Computed properties of Ta3NbCo4Ge4 (P-43m)

Ta3NbCo4Ge4 was derived from NbCoGe (F-43m) by replacing 75% of the Nb by Ta in an ordered pattern.

Structure relaxed by r2SCAN in our DFT code. Also run on that structure: the hybrid HSE06 (our DFT code). Relaxed separately: PBEsol (VASP) and the machine-learned potential SevenNet-0.

Computing times, on virtual CPUs of a shared AMD EPYC server
Method | k-points | One run
r2SCAN (our DFT code) | 4×4×4 | 34 s on 1 CPU
PBEsol (VASP) | 4×4×4 | not given
OFR2 (VASP) | 4×4×4 | not given
HSE06 (our DFT code) | 3×3×3 | 94 s on 1 CPU
SevenNet-0 | n/a | under 1 s on 1 CPU
PBEsol+DMFT (w2dynamics) | 8×8×8 | not given
One run is the wall time to compute the 12-atom cell from scratch, at fixed geometry with those k-points, plus any analysis of its bands, orbitals and charges, which differs between methods. DMFT's k-points and times are for primitive cells, which can have fewer atoms, and one run covers its bands and all the iterations of its loop.

The properties listed below are for a state with no moment on Co. A static permittivity above about 25 can be sensitive to the pseudopotential for Ta. Programs then differ by 10 to 40%, and two that agree can share an error.

Property | Method and value
Band gap (eV) | r2SCAN gives 1.37, HSE06 gives 1.74, PBEsol gives 1.21
Formation energy (eV/atom) | r2SCAN gives −0.492, PBEsol gives −0.557, SevenNet-0 gives −0.382
Volume per atom (Å³) | r2SCAN gives 15.15, PBEsol gives 14.97, SevenNet-0 gives 15.90
Mean static permittivity | r2SCAN gives 28.5, PBEsol gives 30.1
Bulk modulus (GPa) | PBEsol gives 206, SevenNet-0 gives 148
Harmonic-mean electron mass (m_e) | r2SCAN gives 1.546, PBEsol gives 1.525

In r2SCAN the gap is indirect; the valence edge is mainly Co d; the conduction edge is mainly Co d and Ta d. Dynamical mean-field theory (PBEsol+DMFT in w2dynamics; U = 7.3 eV and J = 0.88 eV on Co d; U = 3 eV and J = 0.48 eV on Nb d) describes the paramagnet at 600 K. Such results depend on U and J, and a gap is typically 0.6 eV off. The paramagnet is an insulator, whose states are 56% Co and Nb d just below the gap and 55% just above. It has a gap of about 1.1 eV and no large unscreened d moment.

At 0 K, r2SCAN finds no imaginary vibration at the zone centre.

The crystal is cubic (P-43m). Its primitive cell in extended XYZ format, in Å:
12
Lattice="0 5.6652 0 0 0 -5.6652 -5.6652 0 0" pbc="T T T"
Co -1.416 4.249 -1.416
Co -4.249 4.249 -4.249
Co -4.249 1.417 -1.416
Co -1.416 1.417 -4.249
Ge -2.833 2.833 -2.833
Ge 0 2.833 0
Ge 0 0 -2.833
Ge -2.833 0 0
Ta 0 0 0
Ta -2.833 2.833 0
Ta 0 2.833 -2.833
Nb -2.833 0 -2.833